Relaxed structures: GeS2

In GeS2, one Ge atom in 12 (site 1 of 2) was replaced by Mn or Co. All runs used one cell of 36 atoms, in which the atoms and the lattice relaxed.

Mn substituting for Ge (site 1 of 2) in GeS2 (Fdd2), 1 in 12, spin-polarized, relaxed in r2SCAN:
36
Lattice="0 0 7.064 -11.7812 -0.1366 0 5.7441 -11.3482 0" pbc="T T T"
Ge 0 0 0.055
S -4.86 -6.308 0.631
S -1.177 -5.177 0.631
S 0.659 -8.475 1.344
S -6.696 -3.01 1.344
S -5.385 -9.823 1.406
S -0.652 -1.662 1.406
Ge -1.487 -8.861 1.761
Ge -3.019 -5.742 1.761
Ge -4.55 -2.624 1.761
S -1.918 -10.874 2.64
S -4.119 -0.611 2.64
S 3.636 -8.627 3.119
S -9.673 -2.858 3.119
S -2.409 -7.378 3.152
S -3.628 -4.107 3.152
Ge 1.465 -8.229 3.409
Ge -7.502 -3.256 3.409
Mn -5.891 -0.068 3.781
S 1.042 -6.148 4.058
S -7.079 -5.337 4.058
S 0.584 -9.635 4.87
S -5.22 -8.597 4.938
S -0.817 -2.888 4.938
S -6.621 -1.85 4.87
Ge 4.375 -8.783 5.217
Ge 2.872 -5.674 5.233
Ge -10.412 -2.702 5.217
S 3.897 -10.804 6.002
S -9.934 -0.681 6.002
S 3.44 -7.324 6.62
S -9.477 -4.16 6.62
S -2.28 -8.777 6.738
S -3.757 -2.708 6.738
Ge -4.455 -8.39 7.024
Ge -1.582 -3.094 7.024

Mn substituting for Ge (site 1 of 2) in GeS2 (Fdd2), 1 in 12, spin-polarized, relaxed in PBEsol:
36
Lattice="0 0 6.9231 -11.7247 -0.1306 0 5.7208 -11.223 0" pbc="T T T"
Ge 0 0 0.066
S -4.864 -6.183 0.614
S -1.139 -5.171 0.614
S 0.633 -8.361 1.262
S -6.636 -2.993 1.262
S -5.394 -9.679 1.427
S -0.61 -1.675 1.427
Ge -1.5 -8.789 1.72
Ge -3.002 -5.677 1.743
Ge -4.504 -2.564 1.72
S -1.9 -10.822 2.598
S -4.103 -0.532 2.598
S 3.594 -8.532 3.007
S -9.598 -2.822 3.007
S -2.429 -7.33 3.14
S -3.575 -4.023 3.14
Ge 1.428 -8.121 3.334
Ge -7.432 -3.233 3.334
Mn -5.862 -0.065 3.718
S 1.005 -6.036 3.984
S -7.009 -5.318 3.984
S 0.564 -9.547 4.809
S -5.22 -8.498 4.79
S -0.784 -2.855 4.79
S -6.568 -1.806 4.809
Ge 4.326 -8.709 5.109
Ge 2.86 -5.611 5.147
Ge -10.33 -2.645 5.109
S 3.849 -10.74 5.875
S -9.853 -0.613 5.875
S 3.392 -7.274 6.543
S -9.396 -4.079 6.543
S -2.291 -8.682 6.553
S -3.713 -2.671 6.553
Ge -4.459 -8.272 6.878
Ge -1.545 -3.082 6.878

Co substituting for Ge (site 1 of 2) in GeS2 (Fdd2), 1 in 12, spin-polarized, relaxed in r2SCAN:
36
Lattice="0 0 7.0156 -11.8111 -0.0438 0 5.8524 -11.3646 0" pbc="T T T"
Ge 0 0 0.038
S -4.819 -6.241 0.617
S -1.14 -5.167 0.617
S 0.669 -8.485 1.335
S -6.628 -2.923 1.335
S -5.36 -9.735 1.389
S -0.598 -1.673 1.389
Ge -1.487 -8.842 1.77
Ge -2.979 -5.704 1.76
Ge -4.472 -2.566 1.77
S -1.945 -10.791 2.738
S -4.014 -0.618 2.738
S 3.664 -8.648 3.09
S -9.623 -2.76 3.09
S -2.37 -7.328 3.152
S -3.588 -4.081 3.152
Ge 1.493 -8.259 3.392
Ge -7.451 -3.15 3.392
Co -5.906 -0.022 3.596
S 1.084 -6.178 4.066
S -7.043 -5.23 4.066
S 0.559 -9.7 4.807
S -6.518 -1.708 4.807
S -5.197 -8.509 4.871
S -0.762 -2.9 4.871
Ge 4.436 -8.8 5.178
Ge 2.926 -5.682 5.215
Ge -10.394 -2.608 5.178
S 3.995 -10.841 5.935
S -9.953 -0.568 5.935
S 3.496 -7.349 6.59
S -9.454 -4.059 6.59
S -2.251 -8.741 6.687
S -3.707 -2.668 6.687
Ge -4.42 -8.318 6.955
Ge -1.539 -3.091 6.955

Co substituting for Ge (site 1 of 2) in GeS2 (Fdd2), 1 in 12, spin-polarized, relaxed in PBEsol (doubtful):
36
Lattice="0 0 6.914 -11.7041 -0.1048 0 5.7402 -11.1886 0" pbc="T T T"
Ge 0 0 0.067
S -4.839 -6.143 0.599
S -1.125 -5.15 0.599
S 0.671 -8.328 1.255
S -6.635 -2.966 1.255
S -5.345 -9.624 1.429
S -0.619 -1.669 1.429
Ge -1.462 -8.754 1.693
Ge -2.982 -5.647 1.734
Ge -4.502 -2.539 1.693
S -1.864 -10.779 2.618
S -4.1 -0.514 2.618
S 3.608 -8.485 3.011
S -9.572 -2.809 3.011
S -2.403 -7.307 3.121
S -3.561 -3.986 3.121
Ge 1.431 -8.134 3.35
Ge -7.395 -3.159 3.35
Co -5.852 -0.052 3.607
S 1 -6.06 4.048
S -6.964 -5.233 4.048
S 0.556 -9.604 4.781
S -5.184 -8.461 4.772
S -0.78 -2.832 4.772
S -6.52 -1.69 4.781
Ge 4.342 -8.681 5.107
Ge -10.306 -2.612 5.107
Ge 2.87 -5.594 5.172
S 3.86 -10.708 5.878
S -9.824 -0.585 5.878
S -2.255 -8.653 6.521
S -3.708 -2.641 6.521
S 3.441 -7.248 6.563
S -9.405 -4.045 6.563
Ge -4.42 -8.228 6.856
Ge -1.544 -3.066 6.856
